Relaxed structures: C4H10F4GeS2

Hydrostatic pressure was applied to C4H10F4GeS2. The atoms and the lattice relaxed at each pressure.

C4H10F4GeS2 (P21/c), relaxed in HSE06+D3(BJ):
{"group": "P2_1/c", "cell": {"a": 7.123, "b": 11.162, "c": 12.005, "beta": 116.51}, "sites": [["C", "4e", 0.1012, 0.0719, 0.31], ["C", "4e", 0.2205, 0.5093, 0.763], ["C", "4e", 0.2429, 0.5879, 0.4228], ["C", "4e", 0.3993, 0.6135, 0.129], ["F", "4e", 0.0452, 0.1238, 0.5595], ["F", "4e", 0.0765, 0.1631, 0.9923], ["F", "4e", 0.3192, 0.1784, 0.7796], ["F", "4e", 0.4109, 0.2052, 0.5947], ["Ge", "4e", 0.2043, 0.2488, 0.6305], ["H", "4e", 0.0003, 0.5186, 0.1633], ["H", "4e", 0.1166, 0.5592, 0.6803], ["H", "4e", 0.1669, 0.5377, 0.4685], ["H", "4e", 0.2045, 0.1238, 0.3912], ["H", "4e", 0.3028, 0.68, 0.1452], ["H", "4e", 0.3048, 0.535, 0.0854], ["H", "4e", 0.3128, 0.5269, 0.3811], ["H", "4e", 0.3139, 0.5747, 0.8334], ["H", "4e", 0.3631, 0.6464, 0.489], ["H", "4e", 0.4674, 0.6524, 0.0724], ["S", "4e", 0.0586, 0.6811, 0.3017], ["S", "4e", 0.4004, 0.0694, 0.222]]}

C4H10F4GeS2 (P21/c), at 1.5 GPa, relaxed in r2SCAN+D3(BJ) (doubtful: two programs disagree under rVV10):
{"group": "P2_1/c", "cell": {"a": 6.79, "b": 10.993, "c": 11.507, "beta": 115.66}, "sites": [["C", "4e", 0.0804, 0.0797, 0.3082], ["C", "4e", 0.2081, 0.5065, 0.7641], ["C", "4e", 0.2544, 0.5874, 0.4396], ["C", "4e", 0.3955, 0.6158, 0.1189], ["F", "4e", 0.0554, 0.1137, 0.5593], ["F", "4e", 0.0863, 0.1735, 0.982], ["F", "4e", 0.3182, 0.1748, 0.7881], ["F", "4e", 0.4357, 0.1996, 0.6021], ["Ge", "4e", 0.2098, 0.2445, 0.6317], ["H", "4e", 0.0287, 0.528, 0.1639], ["H", "4e", 0.1034, 0.559, 0.6794], ["H", "4e", 0.1631, 0.5483, 0.4877], ["H", "4e", 0.185, 0.1348, 0.3903], ["H", "4e", 0.2927, 0.6843, 0.1334], ["H", "4e", 0.2979, 0.5362, 0.0733], ["H", "4e", 0.3008, 0.5711, 0.8397], ["H", "4e", 0.3118, 0.5159, 0.3964], ["H", "4e", 0.3911, 0.6406, 0.5069], ["H", "4e", 0.4747, 0.654, 0.063], ["S", "4e", 0.0821, 0.6875, 0.3125], ["S", "4e", 0.4056, 0.07, 0.2245]]}

C4H10F4GeS2 (P21/c), at 1.5 GPa, relaxed in rVV10 (doubtful: two programs disagree under rVV10):
{"group": "P2_1/c", "cell": {"a": 6.867, "b": 11.024, "c": 11.587, "beta": 115.76}, "sites": [["C", "4e", 0.0882, 0.076, 0.3094], ["C", "4e", 0.2128, 0.5092, 0.7624], ["C", "4e", 0.2555, 0.5882, 0.4366], ["C", "4e", 0.3909, 0.6149, 0.1207], ["F", "4e", 0.0543, 0.1127, 0.5572], ["F", "4e", 0.0811, 0.17, 0.9783], ["F", "4e", 0.3281, 0.1716, 0.7885], ["F", "4e", 0.4363, 0.2004, 0.5952], ["Ge", "4e", 0.212, 0.2455, 0.6304], ["H", "4e", 0.0187, 0.5228, 0.1625], ["H", "4e", 0.1071, 0.5606, 0.6769], ["H", "4e", 0.1675, 0.549, 0.4864], ["H", "4e", 0.1942, 0.13, 0.3923], ["H", "4e", 0.2897, 0.6837, 0.1361], ["H", "4e", 0.2931, 0.5351, 0.0751], ["H", "4e", 0.3061, 0.5752, 0.8368], ["H", "4e", 0.3127, 0.5162, 0.3936], ["H", "4e", 0.391, 0.6434, 0.502], ["H", "4e", 0.4695, 0.6532, 0.0647], ["S", "4e", 0.078, 0.6869, 0.308], ["S", "4e", 0.41, 0.0675, 0.2224]]}

C4H10F4GeS2 (P21/c), at 1.5 GPa, relaxed in HSE06+D3(BJ):
{"group": "P2_1/c", "cell": {"a": 6.857, "b": 10.998, "c": 11.588, "beta": 115.95}, "sites": [["C", "4e", 0.0884, 0.0757, 0.309], ["C", "4e", 0.2129, 0.5086, 0.7628], ["C", "4e", 0.2525, 0.5884, 0.434], ["C", "4e", 0.3954, 0.6146, 0.1226], ["F", "4e", 0.0527, 0.1172, 0.5589], ["F", "4e", 0.0814, 0.1691, 0.9844], ["F", "4e", 0.322, 0.176, 0.7856], ["F", "4e", 0.4285, 0.2025, 0.5978], ["Ge", "4e", 0.2091, 0.2466, 0.631], ["H", "4e", 0.0186, 0.5232, 0.1633], ["H", "4e", 0.1074, 0.5598, 0.6778], ["H", "4e", 0.167, 0.5438, 0.4814], ["H", "4e", 0.1939, 0.1292, 0.3917], ["H", "4e", 0.2952, 0.6831, 0.1379], ["H", "4e", 0.2973, 0.5353, 0.0776], ["H", "4e", 0.3062, 0.5746, 0.8363], ["H", "4e", 0.3174, 0.521, 0.3914], ["H", "4e", 0.3828, 0.6447, 0.5014], ["H", "4e", 0.4708, 0.6525, 0.0655], ["S", "4e", 0.073, 0.685, 0.308], ["S", "4e", 0.4045, 0.0693, 0.2231]]}

C4H10F4GeS2 (P21/c), at 3 GPa, relaxed in r2SCAN+D3(BJ):
{"group": "P2_1/c", "cell": {"a": 6.657, "b": 10.859, "c": 11.315, "beta": 115.3}, "sites": [["C", "4e", 0.0749, 0.0806, 0.3077], ["C", "4e", 0.205, 0.5074, 0.7639], ["C", "4e", 0.2584, 0.5868, 0.4439], ["C", "4e", 0.3945, 0.6168, 0.1166], ["F", "4e", 0.0564, 0.1111, 0.5586], ["F", "4e", 0.0879, 0.1749, 0.9782], ["F", "4e", 0.3179, 0.1732, 0.7901], ["F", "4e", 0.4416, 0.1982, 0.6024], ["Ge", "4e", 0.2104, 0.2442, 0.6316], ["H", "4e", 0.0369, 0.5289, 0.1639], ["H", "4e", 0.0995, 0.5609, 0.6783], ["H", "4e", 0.1631, 0.5508, 0.4932], ["H", "4e", 0.1807, 0.1366, 0.3904], ["H", "4e", 0.289, 0.686, 0.1308], ["H", "4e", 0.2959, 0.5365, 0.0696], ["H", "4e", 0.2979, 0.5723, 0.841], ["H", "4e", 0.3118, 0.512, 0.4], ["H", "4e", 0.4004, 0.6389, 0.5114], ["H", "4e", 0.4782, 0.6555, 0.0613], ["S", "4e", 0.0887, 0.6888, 0.315], ["S", "4e", 0.4081, 0.0693, 0.2245]]}

C4H10F4GeS2 (P21/c), at 3 GPa, relaxed in rVV10:
{"group": "P2_1/c", "cell": {"a": 6.732, "b": 10.9, "c": 11.414, "beta": 115.43}, "sites": [["C", "4e", 0.0821, 0.0783, 0.3092], ["C", "4e", 0.2096, 0.5093, 0.7635], ["C", "4e", 0.2595, 0.5868, 0.4407], ["C", "4e", 0.39, 0.6167, 0.1187], ["F", "4e", 0.0554, 0.11, 0.5569], ["F", "4e", 0.0812, 0.1717, 0.9746], ["F", "4e", 0.3271, 0.1702, 0.7905], ["F", "4e", 0.4419, 0.1994, 0.5958], ["Ge", "4e", 0.2119, 0.2452, 0.6303], ["H", "4e", 0.0273, 0.5255, 0.1618], ["H", "4e", 0.1035, 0.5625, 0.6778], ["H", "4e", 0.1662, 0.5491, 0.4901], ["H", "4e", 0.189, 0.1339, 0.392], ["H", "4e", 0.2869, 0.6865, 0.1344], ["H", "4e", 0.2904, 0.5366, 0.0716], ["H", "4e", 0.3039, 0.5748, 0.8401], ["H", "4e", 0.3145, 0.5129, 0.3966], ["H", "4e", 0.3992, 0.6407, 0.5077], ["H", "4e", 0.4727, 0.6555, 0.0633], ["S", "4e", 0.0856, 0.6885, 0.3112], ["S", "4e", 0.4115, 0.0671, 0.2228]]}

C4H10F4GeS2 (P21/c), at 3 GPa, relaxed in HSE06+D3(BJ):
{"group": "P2_1/c", "cell": {"a": 6.697, "b": 10.87, "c": 11.355, "beta": 115.52}, "sites": [["C", "4e", 0.0808, 0.0779, 0.3082], ["C", "4e", 0.2087, 0.5086, 0.7627], ["C", "4e", 0.2571, 0.5877, 0.4401], ["C", "4e", 0.3941, 0.6159, 0.1194], ["F", "4e", 0.0554, 0.1135, 0.5586], ["F", "4e", 0.0841, 0.1723, 0.9798], ["F", "4e", 0.3218, 0.1743, 0.7885], ["F", "4e", 0.4373, 0.2006, 0.5991], ["Ge", "4e", 0.2105, 0.2455, 0.6312], ["H", "4e", 0.0292, 0.5257, 0.1633], ["H", "4e", 0.1025, 0.5609, 0.6767], ["H", "4e", 0.1657, 0.5474, 0.4889], ["H", "4e", 0.1875, 0.1327, 0.3914], ["H", "4e", 0.2908, 0.6855, 0.1343], ["H", "4e", 0.2944, 0.5361, 0.0729], ["H", "4e", 0.3022, 0.5746, 0.8382], ["H", "4e", 0.3167, 0.5158, 0.3967], ["H", "4e", 0.3945, 0.6421, 0.5079], ["H", "4e", 0.4745, 0.6542, 0.0627], ["S", "4e", 0.0819, 0.687, 0.3119], ["S", "4e", 0.4071, 0.0692, 0.2234]]}

C4H10F4GeS2 (P21/c), at 4.5 GPa, relaxed in r2SCAN+D3(BJ):
{"group": "P2_1/c", "cell": {"a": 6.555, "b": 10.748, "c": 11.18, "beta": 114.98}, "sites": [["C", "4e", 0.0705, 0.0811, 0.3072], ["C", "4e", 0.2027, 0.5082, 0.7636], ["C", "4e", 0.2616, 0.5862, 0.4467], ["C", "4e", 0.3943, 0.6178, 0.1152], ["F", "4e", 0.0563, 0.1095, 0.5579], ["F", "4e", 0.0892, 0.1755, 0.9758], ["F", "4e", 0.3168, 0.1717, 0.7913], ["F", "4e", 0.4452, 0.1969, 0.6024], ["Ge", "4e", 0.2103, 0.244, 0.6315], ["H", "4e", 0.0434, 0.5294, 0.1641], ["H", "4e", 0.0967, 0.5625, 0.6776], ["H", "4e", 0.1638, 0.5531, 0.4975], ["H", "4e", 0.1771, 0.1379, 0.3903], ["H", "4e", 0.2865, 0.6877, 0.1292], ["H", "4e", 0.295, 0.537, 0.0669], ["H", "4e", 0.2957, 0.5733, 0.8419], ["H", "4e", 0.3107, 0.5087, 0.4023], ["H", "4e", 0.408, 0.6373, 0.5138], ["H", "4e", 0.4817, 0.6571, 0.0607], ["S", "4e", 0.0938, 0.6898, 0.3167], ["S", "4e", 0.4099, 0.0688, 0.2245]]}

C4H10F4GeS2 (P21/c), at 4.5 GPa, relaxed in rVV10:
{"group": "P2_1/c", "cell": {"a": 6.625, "b": 10.81, "c": 11.261, "beta": 115.11}, "sites": [["C", "4e", 0.0772, 0.0788, 0.3086], ["C", "4e", 0.2068, 0.51, 0.7631], ["C", "4e", 0.2618, 0.5865, 0.4444], ["C", "4e", 0.39, 0.6171, 0.1165], ["F", "4e", 0.0565, 0.1085, 0.557], ["F", "4e", 0.0838, 0.1732, 0.9718], ["F", "4e", 0.3263, 0.1694, 0.7926], ["F", "4e", 0.4471, 0.1984, 0.597], ["Ge", "4e", 0.2126, 0.2452, 0.6308], ["H", "4e", 0.0347, 0.5261, 0.1623], ["H", "4e", 0.1001, 0.5637, 0.6767], ["H", "4e", 0.165, 0.5521, 0.495], ["H", "4e", 0.1849, 0.135, 0.3921], ["H", "4e", 0.2838, 0.6871, 0.1313], ["H", "4e", 0.2905, 0.5363, 0.068], ["H", "4e", 0.3008, 0.5756, 0.8409], ["H", "4e", 0.313, 0.5095, 0.4003], ["H", "4e", 0.4059, 0.6393, 0.5114], ["H", "4e", 0.4769, 0.6565, 0.062], ["S", "4e", 0.0908, 0.6895, 0.3132], ["S", "4e", 0.4135, 0.0665, 0.2231]]}

C4H10F4GeS2 (P21/c), at 4.5 GPa, relaxed in HSE06+D3(BJ):
{"group": "P2_1/c", "cell": {"a": 6.577, "b": 10.764, "c": 11.195, "beta": 115.12}, "sites": [["C", "4e", 0.0747, 0.0792, 0.3073], ["C", "4e", 0.2052, 0.5089, 0.7624], ["C", "4e", 0.2606, 0.5871, 0.4442], ["C", "4e", 0.3942, 0.617, 0.1175], ["F", "4e", 0.0559, 0.1112, 0.5582], ["F", "4e", 0.0863, 0.1739, 0.9767], ["F", "4e", 0.3202, 0.1728, 0.7902], ["F", "4e", 0.4426, 0.1988, 0.5999], ["Ge", "4e", 0.2107, 0.2449, 0.6311], ["H", "4e", 0.0378, 0.5272, 0.1636], ["H", "4e", 0.0985, 0.5621, 0.6759], ["H", "4e", 0.1655, 0.5509, 0.4948], ["H", "4e", 0.1821, 0.1351, 0.3909], ["H", "4e", 0.2881, 0.6871, 0.1319], ["H", "4e", 0.294, 0.5366, 0.0696], ["H", "4e", 0.2986, 0.5749, 0.8394], ["H", "4e", 0.3146, 0.5115, 0.4002], ["H", "4e", 0.4039, 0.6399, 0.5116], ["H", "4e", 0.479, 0.6558, 0.0616], ["S", "4e", 0.0887, 0.6883, 0.3146], ["S", "4e", 0.4088, 0.0689, 0.2235]]}

C4H10F4GeS2 (P21/c), at 6 GPa, relaxed in r2SCAN+D3(BJ):
{"group": "P2_1/c", "cell": {"a": 6.48, "b": 10.662, "c": 11.064, "beta": 114.84}, "sites": [["C", "4e", 0.0693, 0.0816, 0.3075], ["C", "4e", 0.2022, 0.5091, 0.7639], ["C", "4e", 0.2625, 0.5852, 0.4485], ["C", "4e", 0.3925, 0.6184, 0.1144], ["F", "4e", 0.0572, 0.108, 0.5578], ["F", "4e", 0.0883, 0.1762, 0.9733], ["F", "4e", 0.3178, 0.171, 0.7925], ["F", "4e", 0.4476, 0.1966, 0.6017], ["Ge", "4e", 0.2106, 0.2442, 0.6314], ["H", "4e", 0.0459, 0.53, 0.1631], ["H", "4e", 0.0955, 0.5643, 0.6778], ["H", "4e", 0.1611, 0.5515, 0.4982], ["H", "4e", 0.1772, 0.1391, 0.3908], ["H", "4e", 0.2836, 0.6888, 0.1287], ["H", "4e", 0.2924, 0.5372, 0.065], ["H", "4e", 0.2962, 0.5739, 0.8436], ["H", "4e", 0.3129, 0.5073, 0.4037], ["H", "4e", 0.4097, 0.6362, 0.5174], ["H", "4e", 0.4821, 0.6583, 0.0602], ["S", "4e", 0.0965, 0.6903, 0.3176], ["S", "4e", 0.4117, 0.0681, 0.2242]]}

C4H10F4GeS2 (P21/c), at 6 GPa, relaxed in rVV10:
{"group": "P2_1/c", "cell": {"a": 6.542, "b": 10.728, "c": 11.159, "beta": 114.87}, "sites": [["C", "4e", 0.074, 0.0798, 0.3083], ["C", "4e", 0.2054, 0.5104, 0.7637], ["C", "4e", 0.2629, 0.5856, 0.4466], ["C", "4e", 0.3895, 0.618, 0.1155], ["F", "4e", 0.0571, 0.1071, 0.5573], ["F", "4e", 0.0842, 0.1745, 0.9697], ["F", "4e", 0.3254, 0.1688, 0.7941], ["F", "4e", 0.4503, 0.1978, 0.5975], ["Ge", "4e", 0.2126, 0.2453, 0.6311], ["H", "4e", 0.0396, 0.5272, 0.1621], ["H", "4e", 0.0987, 0.5655, 0.6776], ["H", "4e", 0.162, 0.5515, 0.4961], ["H", "4e", 0.1822, 0.137, 0.3916], ["H", "4e", 0.2818, 0.6886, 0.1304], ["H", "4e", 0.2892, 0.5369, 0.0661], ["H", "4e", 0.3, 0.5753, 0.8432], ["H", "4e", 0.3144, 0.5079, 0.4021], ["H", "4e", 0.4084, 0.6379, 0.5151], ["H", "4e", 0.4795, 0.6577, 0.0616], ["S", "4e", 0.0951, 0.6902, 0.3147], ["S", "4e", 0.4152, 0.0658, 0.2233]]}

C4H10F4GeS2 (P21/c), at 6 GPa, relaxed in HSE06+D3(BJ):
{"group": "P2_1/c", "cell": {"a": 6.498, "b": 10.67, "c": 11.064, "beta": 114.95}, "sites": [["C", "4e", 0.0729, 0.0798, 0.3077], ["C", "4e", 0.2047, 0.5097, 0.7632], ["C", "4e", 0.261, 0.5859, 0.4466], ["C", "4e", 0.3927, 0.6177, 0.1163], ["F", "4e", 0.0571, 0.1097, 0.5581], ["F", "4e", 0.0864, 0.1752, 0.9736], ["F", "4e", 0.3212, 0.172, 0.792], ["F", "4e", 0.4462, 0.1985, 0.6001], ["Ge", "4e", 0.2112, 0.2451, 0.6311], ["H", "4e", 0.041, 0.528, 0.1625], ["H", "4e", 0.0977, 0.5644, 0.6766], ["H", "4e", 0.1621, 0.5509, 0.4969], ["H", "4e", 0.1812, 0.1368, 0.3914], ["H", "4e", 0.2844, 0.6879, 0.1309], ["H", "4e", 0.2922, 0.5368, 0.067], ["H", "4e", 0.2989, 0.5753, 0.842], ["H", "4e", 0.3134, 0.5088, 0.402], ["H", "4e", 0.4069, 0.6378, 0.5153], ["H", "4e", 0.4802, 0.6575, 0.0611], ["S", "4e", 0.0919, 0.6889, 0.3159], ["S", "4e", 0.4107, 0.0679, 0.2233]]}
